Trigonal Cd6SeSTe4 from first principles

Cd6SeSTe4 was modelled from Cd3SeTe2 (P31m; itself made from CdTe by substitution) by replacing 50% of the Se by S in an ordered pattern.

Method
VASP relaxed the cell in r2SCAN, with PBE PAW potentials (S, Se, Cd, Te), a 450 eV cutoff, Gaussian smearing of 0.02 eV. That geometry also served for the hybrid HSE06@PBE (GPAW). A copy was also relaxed with LDA (GPAW).

Computing times, on virtual CPUs of a shared server
Method | k-points | One run
r2SCAN (VASP) | 4×4×4 | not given
r2SCAN (GPAW) | 4×4×4 | 3.9 min on 8 CPUs
LDA (GPAW) | 4×4×4 | 3.9 min on 2 CPUs
GLLB-SC (GPAW) | 4×4×4 | 2.4 min on 2 CPUs
HSE06@PBE (GPAW) | 2×2×2 | 68 s on 4 CPUs
One run is the wall time to compute the 12-atom cell from scratch, at fixed geometry with those k-points, plus any analysis of its bands, orbitals and charges, which differs between methods.

Spin-orbit coupling is left out of the properties listed below, though the crystal holds Te. The formation energy's elemental references include the S8 molecule.

Structure
data_Cd6SeSTe4
_symmetry_space_group_name_H-M 'P3'
_symmetry_Int_Tables_number 143
_cell_length_a 7.799
_cell_length_b 7.799
_cell_length_c 7.376
_cell_angle_alpha 90
_cell_angle_beta 90
_cell_angle_gamma 120
loop_
_atom_site_label
_atom_site_fract_x
_atom_site_fract_y
_atom_site_fract_z
S1 0.3333 0.6667 0.8785
Se1 0.6667 0.3333 0.8782
Cd1 0.0095 0.3578 0.9866
Cd2 0.3333 0.6667 0.532
Cd3 0.6667 0.3333 0.5173
Cd4 0 0 0.4921
Te1 0.0035 0.3424 0.3721
Te2 0 0 0.8759

Properties
Band gap (eV): r2SCAN gives 0.86, HSE06@PBE gives 1.09, LDA gives 0.33
Formation energy (eV/atom): r2SCAN gives −0.613, LDA gives −0.428
Volume per atom (Å³): r2SCAN gives 32.38, LDA gives 29.98
Harmonic-mean electron mass (m_e): r2SCAN gives 0.103, LDA gives 0.053

In r2SCAN the gap is direct; the valence edge is mainly Te p; the conduction edge is mainly Cd s and Te s. BLYP in the program VASP disagrees on the volume per atom, giving 35.56 Å³.

Stability
At 0 K, local-orbital PBE+D3(BJ) in the program CP2K finds no imaginary vibration at the zone centre.